Monoclinic Ca4Ni4Ga from first principles

The starting structure is a calculated one, made by putting other elements into a structure from the Materials Project or the Crystallography Open Database and relaxing it with the learned potential PET-OMat.

We optimised the atoms and lattice with plane-wave r2SCAN in our DFT code, keeping the symmetry. For comparison we relaxed it with the hybrid HSE06 (our DFT code), PBEsol (our DFT code) and the machine-learned potential MACE-MPA-0.

Computing times, on virtual CPUs of a shared AMD EPYC server
Method | k-points | One run
r2SCAN (our DFT code) | 8×8×4 | 2.3 min on 1 CPU
r2SCAN (VASP) | 8×8×4 | not given
PBEsol (our DFT code) | 8×8×4 | 74 s on 1 CPU
v2-sregTM (VASP) | 8×8×4 | not given
r2SCAN+rVV10 (our DFT code) | 8×8×4 | 70 s on 1 CPU
HISS (our DFT code) | 8×8×4 | 76 s on 8 CPUs
HSE06 (our DFT code) | 8×8×4 | 82 s on 8 CPUs
MACE-MPA-0 | n/a | under 1 s on 1 CPU
PBEsol+DMFT (w2dynamics) | 10×10×4 | not given
One run is the wall time to compute the 9-atom cell from scratch, at fixed geometry with those k-points, plus any analysis of its bands, orbitals and charges, which differs between methods. DMFT's k-points and times are for primitive cells, which can have fewer atoms, and one run covers its bands and all the iterations of its loop.

The properties listed below are for a state with no moment on Ni. HSE06 tends to make a metal's bands too wide and its moments too large, so a GGA is often nearer to measurement. The density of states is a broadened average over interpolated bands, and can be 20% or more from the value at the Fermi level itself.

The crystal is monoclinic, C2/m (No. 12), with a = 10.519 Å, b = 4.109 Å, c = 8.854 Å, β = 108.1°. Its sites are Ca 4i (0.1099, 0, 0.384), 4i (0.7652, 0, 0.164); Ni 4i (0.4222, 0, 0.375), 4i (0.4703, 0, 0.131); Ga 2a (0, 0, 0).

At 0 K, PBEsol finds no imaginary vibration at the zone centre.

Property | r2SCAN | HSE06 | PBEsol | MACE-MPA-0
Formation energy (eV/atom) | −0.223 | −0.211 | −0.247 | −0.274
Volume per atom (Å³) | 20.20 | 20.51 | 19.65 | 20.86
Bulk modulus (GPa) | n/a | n/a | n/a | 47
Density of states at E_F (states/eV per atom) | 0.51 | 0.38 | 0.54 | n/a
Highest phonon at Γ (cm⁻¹) | n/a | n/a | 246 | 203

It has no band gap in r2SCAN. It has none in HISS or HSE06 either. Dynamical mean-field theory (PBEsol+DMFT in w2dynamics; U = 8.5 eV and J = 0.93 eV on Ni d) describes the paramagnet at 600 K. Such results depend on U and J. The paramagnet is a Fermi liquid. It has a mass enhancement of 1.2 and no large unscreened d moment.